Relaxed structures: In3GaPSb3

Films of In3GaPSb3 with (11-20) faces were cut to different thicknesses. Each has the bulk's composition, and bare surfaces. Indices refer to the conventional cell of the ordered crystal (R3m). The in-plane lattice was held at the bulk's, and all atoms relaxed.

In3GaPSb3 (R3m), relaxed in r2SCAN:
{"group": "R3m", "cell": {"a": 4.446, "c": 43.706}, "sites": [["Ga", "3a", 0, 0, 0.7517], ["In", "3a", 0, 0, 0.0002], ["In", "3a", 0, 0, 0.2448], ["In", "3a", 0, 0, 0.5028], ["P", "3a", 0, 0, 0.1862], ["Sb", "3a", 0, 0, 0.4376], ["Sb", "3a", 0, 0, 0.691], ["Sb", "3a", 0, 0, 0.9358]]}

In3GaPSb3 (R3m), relaxed in PBEsol:
{"group": "R3m", "cell": {"a": 4.423, "c": 43.488}, "sites": [["Ga", "3a", 0, 0, 0.7519], ["In", "3a", 0, 0, 0.0001], ["In", "3a", 0, 0, 0.2446], ["In", "3a", 0, 0, 0.5029], ["P", "3a", 0, 0, 0.186], ["Sb", "3a", 0, 0, 0.4377], ["Sb", "3a", 0, 0, 0.6911], ["Sb", "3a", 0, 0, 0.9357]]}

The (11-20) surface of In3GaPSb3 (R3m), 4.4 Å film, relaxed in r2SCAN:
16
Lattice="14.7936 -0.0004 0 -1.3363 7.5847 0 0 0 15.2117" pbc="T T F"
Sb 11.496 3.651 6.027
Sb 0.884 1.566 6.056
Sb 3.401 7.22 6.302
P 7.516 5.491 6.525
Ga 3.248 1.622 7.227
In 14.071 3.586 7.21
In 9.899 5.555 7.364
In 6.01 7.335 7.377
In 10.567 1.762 7.848
In 6.678 3.542 7.834
Ga 2.58 5.414 7.985
In 13.403 7.378 8.001
P 8.184 1.699 8.687
Sb 4.07 3.427 8.909
Sb 0.216 5.359 9.155
Sb 10.828 7.444 9.185

The (11-20) surface of In3GaPSb3 (R3m), 4.4 Å film, relaxed in PBEsol:
16
Lattice="14.7191 0 0 -1.3293 7.5454 0 0 0 15.2117" pbc="T T F"
Sb 11.439 3.63 6.03
Sb 0.883 1.566 6.058
Sb 3.388 7.199 6.285
P 7.477 5.453 6.506
Ga 3.234 1.62 7.247
In 13.996 3.562 7.227
In 9.844 5.518 7.37
In 5.982 7.291 7.376
In 10.509 1.746 7.841
In 6.646 3.518 7.836
Ga 2.569 5.393 7.964
In 13.331 7.335 7.985
P 8.141 1.681 8.706
Sb 4.053 3.427 8.927
Sb 0.218 5.339 9.154
Sb 10.774 7.403 9.182

The (11-20) surface of In3GaPSb3 (R3m), 6.6 Å film, relaxed in r2SCAN:
24
Lattice="14.7936 -0.0004 0 -1.3363 7.5847 0 0 0 17.4235" pbc="T T F"
Sb 0.832 1.363 6.094
Sb 11.309 3.226 6.093
Sb 3.341 7.094 6.306
P 7.359 5.265 6.471
In 14.027 3.573 6.796
In 9.84 5.483 6.858
Ga 3.297 1.676 6.957
In 6.065 7.386 7.018
In 0.216 0.332 8.712
P 8.141 1.631 8.712
In 10.689 2.184 8.712
Sb 4.084 3.513 8.712
In 6.917 3.992 8.712
Sb 0.213 5.41 8.712
Ga 2.859 5.946 8.712
Sb 10.857 7.354 8.712
In 6.065 7.386 10.405
Ga 3.297 1.676 10.467
In 14.027 3.573 10.628
In 9.84 5.483 10.566
P 7.359 5.265 10.953
Sb 3.341 7.094 11.117
Sb 0.832 1.363 11.329
Sb 11.309 3.226 11.33

The (11-20) surface of In3GaPSb3 (R3m), 6.6 Å film, relaxed in PBEsol:
24
Lattice="14.7191 0 0 -1.3293 7.5454 0 0 0 17.4235" pbc="T T F"
Sb 0.825 1.345 6.101
Sb 11.251 3.198 6.105
Sb 3.319 7.056 6.305
P 7.319 5.225 6.468
In 13.953 3.542 6.828
In 9.791 5.447 6.888
Ga 3.28 1.671 6.98
In 6.031 7.337 7.038
In 0.227 0.352 8.712
P 8.094 1.625 8.712
In 10.629 2.188 8.712
Sb 4.068 3.517 8.712
In 6.893 3.982 8.712
Sb 0.22 5.392 8.712
Ga 2.857 5.949 8.712
Sb 10.81 7.331 8.712
Ga 3.28 1.671 10.443
In 6.031 7.337 10.385
In 9.791 5.447 10.535
In 13.953 3.542 10.595
P 7.319 5.225 10.956
Sb 3.319 7.056 11.119
Sb 0.825 1.345 11.323
Sb 11.251 3.198 11.318

The (11-20) surface of In3GaPSb3 (R3m), 8.8 Å film, relaxed in r2SCAN:
32
Lattice="14.7936 -0.0004 0 -1.3363 7.5847 0 0 0 19.6352" pbc="T T F"
Sb 0.868 1.385 5.992
Sb 11.299 3.248 5.966
Sb 3.359 7.095 6.324
P 7.334 5.261 6.538
In 13.989 3.489 6.842
Ga 3.277 1.63 7.049
In 9.815 5.407 6.967
In 6.022 7.335 7.234
In 0.134 0.188 8.47
In 10.662 2.073 8.484
Ga 2.78 5.812 8.599
In 6.888 3.916 8.673
Sb 0.164 5.321 8.743
P 8.138 1.593 8.814
Sb 4.059 3.437 8.808
Sb 10.806 7.277 8.778
P 7.47 5.386 10.821
Sb 3.391 7.229 10.827
Sb 0.832 1.529 10.893
Sb 11.474 3.485 10.857
In 7.556 0.124 10.962
Ga 3.448 2.019 11.036
In -0.534 3.98 11.165
In 9.993 5.865 11.151
In 6.69 3.543 12.402
Ga 2.609 5.422 12.586
In 10.484 1.615 12.668
In 13.321 7.281 12.793
P 8.002 1.469 13.097
Sb 4.027 3.302 13.311
Sb 0.2 5.177 13.644
Sb 10.631 7.04 13.669

The (11-20) surface of In3GaPSb3 (R3m), 8.8 Å film, relaxed in PBEsol:
32
Lattice="14.7191 0 0 -1.3293 7.5454 0 0 0 19.6352" pbc="T T F"
Sb 0.865 1.376 5.998
Sb 11.242 3.231 5.974
Sb 3.343 7.061 6.325
P 7.292 5.226 6.549
In 13.912 3.456 6.879
In 9.765 5.369 7.01
Ga 3.259 1.621 7.081
In 5.987 7.289 7.268
In 0.137 0.191 8.466
In 10.609 2.065 8.48
Ga 2.767 5.792 8.595
In 6.857 3.899 8.687
P 8.1 1.591 8.823
Sb 4.04 3.43 8.827
Sb 0.162 5.293 8.758
Sb 10.756 7.244 8.801
Sb 11.421 3.471 10.835
P 7.435 5.364 10.812
Sb 3.376 7.203 10.808
In 7.521 0.126 10.948
Sb 0.827 1.521 10.877
Ga 3.432 2.019 11.04
In -0.528 3.964 11.17
In 9.944 5.838 11.156
In 6.651 3.516 12.367
In 10.43 1.597 12.625
Ga 2.594 5.394 12.554
In 13.247 7.229 12.757
P 7.957 1.454 13.086
Sb 4.008 3.289 13.31
Sb 0.201 5.148 13.637
Sb 10.577 7.003 13.661

The (11-20) surface of In3GaPSb3 (R3m), 11.1 Å film, relaxed in r2SCAN:
40
Lattice="14.7936 -0.0004 0 -1.3363 7.5847 0 0 0 21.8469" pbc="T T F"
Sb 0.868 1.339 5.995
Sb 11.266 3.167 5.977
Sb 3.346 7.067 6.363
P 7.287 5.21 6.594
In 13.978 3.455 6.764
In 9.781 5.354 6.885
Ga 3.273 1.618 7.04
In 6.005 7.31 7.249
In 0.138 0.172 8.498
In 10.644 2.051 8.536
Sb 0.176 5.314 8.616
Sb 10.803 7.259 8.626
Ga 2.798 5.813 8.669
P 8.121 1.583 8.825
Sb 4.065 3.434 8.781
In 6.881 3.918 8.785
In 7.577 0.126 10.923
Sb 0.813 1.491 10.923
Ga 3.421 1.965 10.923
Sb 11.396 3.399 10.923
In -0.619 3.916 10.923
P 7.438 5.343 10.923
In 9.98 5.825 10.923
Sb 3.392 7.181 10.923
P 8.121 1.583 13.022
Sb 4.065 3.434 13.066
In 6.881 3.918 13.062
Sb 0.176 5.314 13.231
Ga 2.798 5.813 13.178
Sb 10.803 7.259 13.221
In 0.138 0.172 13.349
In 10.644 2.051 13.311
In 6.005 7.31 14.598
Ga 3.273 1.618 14.807
In 9.781 5.354 14.962
In 13.978 3.455 15.083
P 7.287 5.21 15.253
Sb 3.346 7.067 15.484
Sb 0.868 1.339 15.852
Sb 11.266 3.167 15.87

The (11-20) surface of In3GaPSb3 (R3m), 11.1 Å film, relaxed in PBEsol:
40
Lattice="14.7191 0 0 -1.3293 7.5454 0 0 0 21.8469" pbc="T T F"
Sb 0.862 1.322 6.012
Sb 11.208 3.142 6.001
Sb 3.327 7.028 6.376
P 7.244 5.176 6.609
In 13.903 3.421 6.804
In 9.73 5.316 6.927
Ga 3.253 1.609 7.074
In 5.969 7.265 7.288
In 0.141 0.179 8.51
In 10.588 2.046 8.548
Sb 0.178 5.289 8.627
Sb 10.753 7.229 8.64
Ga 2.789 5.794 8.68
P 8.079 1.581 8.839
Sb 4.049 3.427 8.795
In 6.851 3.903 8.8
In 7.542 0.126 10.923
Sb 0.81 1.486 10.923
Ga 3.408 1.958 10.923
Sb 11.338 3.381 10.923
In -0.618 3.898 10.923
P 7.403 5.319 10.923
In 9.931 5.797 10.923
Sb 3.38 7.15 10.923
P 8.079 1.581 13.008
In 6.851 3.903 13.047
Sb 4.049 3.427 13.052
Sb 0.178 5.289 13.22
Ga 2.789 5.794 13.167
Sb 10.753 7.229 13.207
In 0.141 0.179 13.337
In 10.588 2.046 13.299
In 5.969 7.265 14.559
Ga 3.253 1.609 14.773
In 9.73 5.316 14.92
In 13.903 3.421 15.043
P 7.244 5.176 15.238
Sb 3.327 7.028 15.471
Sb 0.862 1.322 15.835
Sb 11.208 3.142 15.846
